Crystal record: CoPtNi2 (P4/mmm)

CoPtNi2 was derived from FePtNi2 (P4/mmm) by replacing Fe by Co.

PBEsol: plane-wave DFT (VASP), gave the structure
PET-OMat-S: machine-learned potential, relaxed for itself
v2-sregTM: meta-GGA DFT (VASP), at the PBEsol geometry

Computing times, on virtual CPUs of a shared Intel Xeon server
Method | k-points | One run
PBEsol (VASP) | 11×11×11 | not given
v2-sregTM (VASP) | 11×11×11 | not given
rSCAN (GPAW) | 11×11×11 | 9.6 min on 8 CPUs
RPA@PBEsol (VASP) | n/a | not given
PET-OMat-S | n/a | under 1 s on 1 CPU
PBEsol+DMFT (w2dynamics) | 18×18×18 | not given
One run is the wall time to compute the 4-atom cell from scratch, at fixed geometry with those k-points, plus any analysis of its bands, orbitals and charges, which differs between methods. The RPA's time for a cell covers about twenty starts of its program, on the primitive cell and several k-meshes, which count as one run. DMFT's k-points and times are for primitive cells, which can have fewer atoms, and one run covers its bands and all the iterations of its loop.

The anisotropy is the energy with the spins across an axis, as a mean over such directions, less that with them along it. Here that axis is the crystal's main axis of symmetry. It is the spin-orbit part alone, with no dipolar or shape energy, for a perfectly ordered crystal at 0 K, from the magnetic force theorem on a finer k-mesh than the one listed (in the first method, 18×18×18). In tests on 17 metals, PBEsol gave the measured sign for 16, but came within a factor of two for only 10. v2-sregTM is a simplified and regularised form of Tao and Mo's meta-GGA. Bulk CoPtNi2 was computed with parallel spins. At its relaxed geometry under PBEsol, the lower of two antiparallel starts ends about 60 meV per magnetic atom higher, and no other order was tried.

Property | Method and value
Formation energy (eV/atom) | PBEsol gives −0.054, PET-OMat-S gives −0.063
Spin moment per atom (μB) | PBEsol gives 0.89, v2-sregTM gives 0.91
Volume per atom (Å³) | PBEsol gives 11.69, PET-OMat-S gives 12.15
Magnetocrystalline anisotropy (positive for an easy axis), in meV/atom | PBEsol gives −0.423

It has no band gap in PBEsol, and the states at the Fermi level are mainly Ni d and Co d. Dynamical mean-field theory (PBEsol+DMFT in w2dynamics; U = 7.3 eV and J = 0.88 eV on Co d; U = 8.5 eV and J = 0.93 eV on Ni d) describes the paramagnet at 600 K. Such results depend on U and J. The paramagnet is a metal whose quasiparticles are damped, so its mass enhancement is rough. It has a mass enhancement of 2.6 and unscreened d moments of up to 1.4 μB.

At 0 K, PBEsol finds no imaginary vibration at the zone centre. The RPA's numerical error is about 5 meV per atom in a crystal with a clear gap and 15 in one without (40 in a magnetic metal), or at times three times that, so it doesn't resolve smaller differences. Its formation energies count from magnetic elements whose own energies can be 0.1 to 0.2 eV per atom off. In RPA@PBEsol (VASP), at the PBEsol geometry and so with some strain energy, this crystal's formation energy from the elements is −0.092 eV/atom.

The crystal is tetragonal (P4/mmm). Its primitive cell in JSON:
{"lattice_angstrom": [[3.5999, 0.0, 0.0], [0.0, 3.5999, 0.0], [0.0, 0.0, 3.6089]], "species": ["Co", "Ni", "Ni", "Pt"], "fractional": [[0.0, 0.0, 0.0], [0.0, 0.5, 0.5], [0.5, 0.0, 0.5], [0.5, 0.5, 0.0]]}